Relaxed structures: Sr2NbTiO6

In Sr2NbTiO6, a fraction x of the Nb atoms was replaced by Sn. Every composition used one cell of 20 atoms with 2 of these sites, and the atoms and the lattice relaxed.

Sr4NbSnTi2O12 (I4/mmm), unstable to distortion according to a learned potential, relaxed in LDA (VASP):
{"group": "I4/mmm", "cell": {"a": 5.576, "c": 15.767}, "sites": [["Nb", "2a", 0, 0, 0], ["O", "4e", 0, 0, 0.1256], ["O", "4e", 0, 0, 0.3725], ["O", "8f", 0.25, 0.25, 0.25], ["O", "8h", 0.2463, 0.2463, 0], ["Sn", "2b", 0, 0, 0.5], ["Sr", "8g", 0, 0.5, 0.1348], ["Ti", "4e", 0, 0, 0.2501]]}

Sr2SnTiO6 (P4/mmm), relaxed in LDA (VASP):
{"group": "P4/mmm", "cell": {"a": 3.953, "c": 7.875}, "sites": [["O", "2e", 0, 0.5, 0.5], ["O", "2f", 0, 0.5, 0], ["O", "2h", 0.5, 0.5, 0.259], ["Sn", "1c", 0.5, 0.5, 0], ["Sr", "2g", 0, 0, 0.2602], ["Ti", "1d", 0.5, 0.5, 0.5]]}
